Relaxed structures: Sr2AlBiO6

In Sr2AlBiO6, every Sr atom was replaced by Ca, Ba or Pb. Each began in the structure of Sr2AlBiO6, and the atoms and the lattice relaxed within its symmetry.

Sr2AlBiO6 (I4/m), relaxed in OFR2 (VASP):
{"group": "I4/m", "cell": {"a": 5.562, "c": 8.104}, "sites": [["Al", "2b", 0, 0, 0.5], ["Bi", "2a", 0, 0, 0], ["O", "4e", 0, 0, 0.2593], ["O", "8h", 0.19, 0.7142, 0.5], ["Sr", "4d", 0, 0.5, 0.25]]}

Ca2AlBiO6 (I4/m), unstable to distortion according to a learned potential, relaxed in PBEsol (VASP):
{"group": "I4/m", "cell": {"a": 5.436, "c": 7.983}, "sites": [["Al", "2b", 0, 0, 0.5], ["Bi", "2a", 0, 0, 0], ["Ca", "4d", 0, 0.5, 0.25], ["O", "4e", 0, 0, 0.2606], ["O", "8h", 0.1684, 0.6928, 0.5]]}

Ca2AlBiO6 (I4/m), unstable to distortion according to a learned potential, relaxed in r2SCAN (VASP):
{"group": "I4/m", "cell": {"a": 5.442, "c": 7.979}, "sites": [["Al", "2b", 0, 0, 0.5], ["Bi", "2a", 0, 0, 0], ["Ca", "4d", 0, 0.5, 0.25], ["O", "4e", 0, 0, 0.2604], ["O", "8h", 0.1719, 0.6957, 0.5]]}

Ca2AlBiO6 (I4/m), unstable to distortion according to a learned potential, relaxed in OFR2 (VASP):
{"group": "I4/m", "cell": {"a": 5.43, "c": 7.99}, "sites": [["Al", "2b", 0, 0, 0.5], ["Bi", "2a", 0, 0, 0], ["Ca", "4d", 0, 0.5, 0.25], ["O", "4e", 0, 0, 0.2607], ["O", "8h", 0.1678, 0.6927, 0.5]]}

Ba2AlBiO6 (Fm-3m), relaxed in HSE06 (VASP):
{"group": "Fm-3m", "cell": {"a": 8.1}, "sites": [["Al", "4b", 0, 0, 0.5], ["Ba", "8c", 0.25, 0.25, 0.25], ["Bi", "4a", 0, 0, 0], ["O", "24e", 0, 0, 0.2586]]}

Ba2AlBiO6 (started in Fm-3m), relaxed in OFR2 (VASP):
{"group": "I4/mmm", "cell": {"a": 5.736, "c": 8.114}, "sites": [["Al", "2b", 0, 0, 0.5], ["Ba", "4d", 0, 0.5, 0.25], ["Bi", "2a", 0, 0, 0], ["O", "4e", 0, 0, 0.2605], ["O", "8h", 0.2394, 0.2394, 0.5]]}

Pb2AlBiO6 (I4/m), unstable to distortion according to a learned potential, relaxed in PBEsol (VASP):
{"group": "I4/m", "cell": {"a": 5.597, "c": 8.156}, "sites": [["Al", "2b", 0, 0, 0.5], ["Bi", "2a", 0, 0, 0], ["O", "4e", 0, 0, 0.2596], ["O", "8h", 0.1947, 0.7195, 0.5], ["Pb", "4d", 0, 0.5, 0.25]]}

Pb2AlBiO6 (I4/m), unstable to distortion according to a learned potential, relaxed in r2SCAN (VASP):
{"group": "I4/m", "cell": {"a": 5.616, "c": 8.131}, "sites": [["Al", "2b", 0, 0, 0.5], ["Bi", "2a", 0, 0, 0], ["O", "4e", 0, 0, 0.2595], ["O", "8h", 0.1999, 0.7235, 0.5], ["Pb", "4d", 0, 0.5, 0.25]]}

Pb2AlBiO6 (I4/m), unstable to distortion according to a learned potential, relaxed in OFR2 (VASP):
{"group": "I4/m", "cell": {"a": 5.597, "c": 8.166}, "sites": [["Al", "2b", 0, 0, 0.5], ["Bi", "2a", 0, 0, 0], ["O", "4e", 0, 0, 0.2596], ["O", "8h", 0.1933, 0.7185, 0.5], ["Pb", "4d", 0, 0.5, 0.25]]}

Ba2AlBiO6 (I4/mmm), held on the lattice of Sr2AlBiO6, relaxed in HSE06 (VASP):
{"group": "I4/mmm", "cell": {"a": 5.566, "c": 8.04}, "sites": [["Al", "2b", 0, 0, 0.5], ["Ba", "4d", 0, 0.5, 0.25], ["Bi", "2a", 0, 0, 0], ["O", "4e", 0, 0, 0.2576], ["O", "8h", 0.2396, 0.2396, 0.5]]}

Ba2AlBiO6 (started in I4/mmm), held on the lattice of Sr2AlBiO6, relaxed in PBEsol (VASP):
{"group": "I4/m", "cell": {"a": 5.561, "c": 8.099}, "sites": [["Al", "2b", 0, 0, 0.5], ["Ba", "4d", 0, 0.5, 0.25], ["Bi", "2a", 0, 0, 0], ["O", "4e", 0, 0, 0.2587], ["O", "8h", 0.2376, 0.7616, 0.5]]}

Ba2AlBiO6 (I4/mmm), held on the lattice of Sr2AlBiO6, relaxed in r2SCAN (VASP):
{"group": "I4/mmm", "cell": {"a": 5.577, "c": 8.079}, "sites": [["Al", "2b", 0, 0, 0.5], ["Ba", "4d", 0, 0.5, 0.25], ["Bi", "2a", 0, 0, 0], ["O", "4e", 0, 0, 0.2588], ["O", "8h", 0.2384, 0.2384, 0.5]]}

Ba2AlBiO6 (I4/mmm), held on the lattice of Sr2AlBiO6, relaxed in OFR2 (VASP):
{"group": "I4/mmm", "cell": {"a": 5.562, "c": 8.105}, "sites": [["Al", "2b", 0, 0, 0.5], ["Ba", "4d", 0, 0.5, 0.25], ["Bi", "2a", 0, 0, 0], ["O", "4e", 0, 0, 0.2587], ["O", "8h", 0.2378, 0.2378, 0.5]]}
